Relaxed structures: Cd2HgZn2S5

A uniaxial stress strained Cd2HgZn2S5 along [010]. Positive strain is tensile. Indices refer to the conventional cell of the ordered crystal (Cm). The atoms and the rest of the lattice relaxed, so that the only stress is the imposed one.

Cd2HgZn2S5 (Cm), -0.5% uniaxial strain along [010], relaxed in PBE (GPAW):
{"group": "Cm", "cell": {"a": 13.42, "b": 4.017, "c": 9.98, "beta": 118.79}, "sites": [["Cd", "2a", 0.291, 0.5, 0.1856], ["Cd", "2a", 0.4099, 0, 0.6162], ["Hg", "2a", 0.1019, 0.5, 0.4033], ["S", "2a", 0.1171, 0.5, 0.6711], ["S", "2a", 0.1803, 0, 0.0263], ["S", "2a", 0.309, 0.5, 0.4513], ["S", "2a", 0.3982, 0, 0.8648], ["S", "2a", 0.4948, 0.5, 0.2311], ["Zn", "2a", 0.2044, 0, 0.8059], ["Zn", "2a", 0.4933, 0.5, 0.9944]]}

Cd2HgZn2S5 (Cm), +0.5% uniaxial strain along [010], relaxed in PBE (GPAW):
{"group": "Cm", "cell": {"a": 13.407, "b": 4.057, "c": 9.959, "beta": 119.13}, "sites": [["Cd", "2a", 0.2904, 0.5, 0.185], ["Cd", "2a", 0.4096, 0, 0.6155], ["Hg", "2a", 0.1013, 0.5, 0.4026], ["S", "2a", 0.1176, 0.5, 0.6718], ["S", "2a", 0.1806, 0, 0.0267], ["S", "2a", 0.3093, 0.5, 0.4519], ["S", "2a", 0.3987, 0, 0.8654], ["S", "2a", 0.4951, 0.5, 0.2316], ["Zn", "2a", 0.2043, 0, 0.8056], ["Zn", "2a", 0.4931, 0.5, 0.994]]}

Cd2HgZn2S5 (Cm), +1% uniaxial strain along [010], relaxed in PBE (GPAW):
{"group": "Cm", "cell": {"a": 13.401, "b": 4.077, "c": 9.948, "beta": 119.3}, "sites": [["Cd", "2a", 0.2901, 0.5, 0.1847], ["Cd", "2a", 0.4094, 0, 0.6152], ["Hg", "2a", 0.101, 0.5, 0.4022], ["S", "2a", 0.1178, 0.5, 0.6721], ["S", "2a", 0.1807, 0, 0.0269], ["S", "2a", 0.3095, 0.5, 0.4522], ["S", "2a", 0.3989, 0, 0.8656], ["S", "2a", 0.4952, 0.5, 0.2318], ["Zn", "2a", 0.2043, 0, 0.8054], ["Zn", "2a", 0.493, 0.5, 0.9938]]}

Cd2HgZn2S5 (Cm), +1% uniaxial strain along [010], other dimensions held, relaxed in PBE (GPAW):
{"group": "Cm", "cell": {"a": 13.413, "b": 4.077, "c": 9.969, "beta": 118.96}, "sites": [["Cd", "2a", 0.2902, 0.5, 0.1848], ["Cd", "2a", 0.4093, 0, 0.6149], ["Hg", "2a", 0.101, 0.5, 0.4021], ["S", "2a", 0.1177, 0.5, 0.672], ["S", "2a", 0.1809, 0, 0.0272], ["S", "2a", 0.3094, 0.5, 0.4522], ["S", "2a", 0.3989, 0, 0.8655], ["S", "2a", 0.4952, 0.5, 0.2319], ["Zn", "2a", 0.2043, 0, 0.8054], ["Zn", "2a", 0.493, 0.5, 0.994]]}
